Relaxed structures: ZnS

The amount of Ga in ZnS was varied, by putting it in place of one Zn atom (site 3 of 5) in cells of 40 and 10 atoms. In each cell the atoms and the lattice relaxed.

ZnS (R3m), relaxed in PBE (SIESTA):
{"group": "R3m", "cell": {"a": 3.881, "c": 47.575}, "sites": [["S", "3a", 0, 0, 0.05], ["S", "3a", 0, 0, 0.3167], ["S", "3a", 0, 0, 0.5167], ["S", "3a", 0, 0, 0.7833], ["S", "3a", 0, 0, 0.9166], ["Zn", "3a", 0, 0, 0.2667], ["Zn", "3a", 0, 0, 0.4667], ["Zn", "3a", 0, 0, 0.7333], ["Zn", "3a", 0, 0, 0.8666], ["Zn", "3a", 0, 0, 0]]}

Ga substituting for Zn (site 3 of 5) in ZnS (R3m), 5% Ga, spin-polarized, relaxed in PBEsol (VASP):
{"group": "R3m", "cell": {"a": 7.604, "c": 46.658}, "sites": [["Ga", "3a", 0, 0, 0.4665], ["S", "3a", 0, 0, 0.0488], ["S", "3a", 0, 0, 0.3173], ["S", "3a", 0, 0, 0.519], ["S", "3a", 0, 0, 0.7834], ["S", "3a", 0, 0, 0.9167], ["S", "9b", 0.0009, 0.5005, 0.3165], ["S", "9b", 0.0018, 0.5009, 0.917], ["S", "9b", 0.0115, 0.5057, 0.7823], ["S", "9b", 0.1667, 0.3334, 0.8501], ["S", "9b", 0.167, 0.3341, 0.3833], ["Zn", "3a", 0, 0, 0.2675], ["Zn", "3a", 0, 0, 0.7334], ["Zn", "3a", 0, 0, 0.8669], ["Zn", "3a", 0, 0, 0.9991], ["Zn", "9b", 0.0005, 0.5002, 0.2666], ["Zn", "9b", 0.0011, 0.5005, 0.467], ["Zn", "9b", 0.0023, 0.5012, 0.7323], ["Zn", "9b", 0.0031, 0.5016, 0.8674], ["Zn", "9b", 0.1672, 0.3343, 0.3334]]}

Ga substituting for Zn (site 3 of 5) in ZnS (R3m), 5% Ga, spin-polarized, relaxed in PBE (SIESTA):
{"group": "R3m", "cell": {"a": 7.791, "c": 47.768}, "sites": [["Ga", "3a", 0, 0, 0.4668], ["S", "3a", 0, 0, 0.0485], ["S", "3a", 0, 0, 0.3174], ["S", "3a", 0, 0, 0.5194], ["S", "3a", 0, 0, 0.7835], ["S", "3a", 0, 0, 0.9167], ["S", "9b", 0.0011, 0.5006, 0.3165], ["S", "9b", 0.002, 0.501, 0.9172], ["S", "9b", 0.0118, 0.5059, 0.7822], ["S", "9b", 0.1667, 0.3335, 0.8501], ["S", "9b", 0.1671, 0.3342, 0.3833], ["Zn", "3a", 0, 0, 0.2676], ["Zn", "3a", 0, 0, 0.7335], ["Zn", "3a", 0, 0, 0.8668], ["Zn", "3a", 0, 0, 0.9989], ["Zn", "9b", 0.0001, 0.5001, 0.4669], ["Zn", "9b", 0.0003, 0.5001, 0.2667], ["Zn", "9b", 0.0027, 0.5013, 0.7322], ["Zn", "9b", 0.0035, 0.5017, 0.8674], ["Zn", "9b", 0.167, 0.334, 0.3333]]}

Ga substituting for Zn (site 3 of 5) in ZnS (R3m), 20% Ga, relaxed in PBEsol (VASP) (doubtful):
10
Lattice="3.8822 0 0 -1.9411 -3.3621 0 0 2.2414 -15.3385" pbc="T T T"
Zn 1.941 -1.121 -15.314
S 0 0 -14.597
Zn 0 0 -12.265
S 1.941 -1.121 -11.536
Zn 1.941 -1.121 -9.216
S 1.941 1.121 -8.483
Ga 0 -2.241 -6.079
S 1.941 -1.121 -5.38
Zn 1.941 -1.121 -3.013
S 0 0 -2.313

Ga substituting for Zn (site 3 of 5) in ZnS (R3m), 20% Ga, relaxed in r2SCAN+D3(BJ) (VASP):
10
Lattice="3.8986 0 0 -1.9493 -3.3763 0 0 2.2509 -15.1602" pbc="T T T"
Zn 1.949 -1.125 -15.155
S 0 0 -14.444
Zn 0 0 -12.11
S 1.949 -1.125 -11.387
Zn 1.949 -1.125 -9.06
S 1.949 1.125 -8.347
Ga 0 -2.251 -5.962
S 1.949 -1.125 -5.369
Zn 1.949 -1.125 -3.009
S 0 0 -2.329

Ga substituting for Zn (site 3 of 5) in ZnS (R3m), 20% Ga, relaxed in PBE (SIESTA):
10
Lattice="3.9169 0 0 -1.9584 -3.3921 0 0 2.2614 -16.34" pbc="T T T"
Zn 1.958 -1.131 -16.283
S 0 0 -15.521
Zn 0 0 -13.134
S 1.958 -1.131 -12.36
Zn 1.958 -1.131 -9.977
S 1.958 1.131 -9.175
Ga 0 -2.261 -6.562
S 1.958 -1.131 -5.516
Zn 1.958 -1.131 -3.094
S 0 0 -2.334
